TaCoNi2Al2 (Amm2)

TaCoNi2Al2 was derived from TiCoNi2Al2 (Amm2; itself made from NiAl by substitution) by replacing Ti by Ta.

Method
The geometry is from PBEsol (GPAW, 650 eV cutoff) under symmetry constraints. Values from the machine-learned potential MACE-MPA-0 follow a separate relaxation.

Computing times, on virtual CPUs of a shared server
Method | k-points | One run
PBEsol (GPAW) | 13×9×9 | 3.3 min on 8 CPUs
r2SCAN (VASP) | 13×9×9 | not given
MACE-MPA-0 | n/a | under 1 s on 1 CPU
One run is the wall time to compute the 6-atom cell from scratch, at fixed geometry with those k-points, plus any analysis of its bands, orbitals and charges, which differs between methods.

The density of states is a broadened average over interpolated bands, and can be 20% or more from the value at the Fermi level itself. The properties listed below are for a state with no moment on Co or Ni.

Structure
data_TaCoNi2Al2
_symmetry_space_group_name_H-M 'Amm2'
_symmetry_Int_Tables_number 38
_cell_length_a 2.75
_cell_length_b 4.301
_cell_length_c 12.773
_cell_angle_alpha 90
_cell_angle_beta 90
_cell_angle_gamma 90
loop_
_atom_site_label
_atom_site_fract_x
_atom_site_fract_y
_atom_site_fract_z
Al1 0.5 0 0.4993
Al2 0.5 0 0.1676
Ta1 0.5 0 0.8333
Co1 0 0 0.0027
Ni1 0 0 0.3397
Ni2 0 0 0.6574

Properties
Property | PBEsol | MACE-MPA-0
Formation energy (eV/atom) | −0.432 | −0.419
Volume per atom (Å³) | 12.59 | 12.91
Bulk modulus (GPa) | n/a | 183
Density of states at E_F (states/eV per atom) | 0.56 | n/a

It has no band gap in PBEsol, and the states at the Fermi level are mainly Ni d, Co d and Ta d. The force field EAM disagrees on the volume per atom, giving 13.82 Å³.

Stability
At 0 K, MACE-MPA-0 finds no imaginary vibration in a supercell of 12 atoms.